Relaxed structures: Cs2CaSnBr6

Hydrostatic pressure was applied to Cs2CaSnBr6. The atoms and the lattice relaxed at each pressure.

Cs2CaSnBr6 (P4/mmm), at 0.5 GPa, relaxed in PBE (Quantum ESPRESSO):
{"group": "P4/mmm", "cell": {"a": 5.798, "c": 11.597}, "sites": [["Br", "2e", 0, 0.5, 0.5], ["Br", "2f", 0, 0.5, 0], ["Br", "2g", 0, 0, 0.2543], ["Ca", "1b", 0, 0, 0.5], ["Cs", "2h", 0.5, 0.5, 0.253], ["Sn", "1a", 0, 0, 0]]}

Cs2CaSnBr6 (P4/mmm), at 1 GPa, relaxed in PBE (Quantum ESPRESSO):
{"group": "P4/mmm", "cell": {"a": 5.756, "c": 11.512}, "sites": [["Br", "2e", 0, 0.5, 0.5], ["Br", "2f", 0, 0.5, 0], ["Br", "2g", 0, 0, 0.2543], ["Ca", "1b", 0, 0, 0.5], ["Cs", "2h", 0.5, 0.5, 0.2529], ["Sn", "1a", 0, 0, 0]]}

Cs2CaSnBr6 (P4/mmm), at 2 GPa, relaxed in PBE (Quantum ESPRESSO):
{"group": "P4/mmm", "cell": {"a": 5.683, "c": 11.364}, "sites": [["Br", "2e", 0, 0.5, 0.5], ["Br", "2f", 0, 0.5, 0], ["Br", "2g", 0, 0, 0.2543], ["Ca", "1b", 0, 0, 0.5], ["Cs", "2h", 0.5, 0.5, 0.2526], ["Sn", "1a", 0, 0, 0]]}
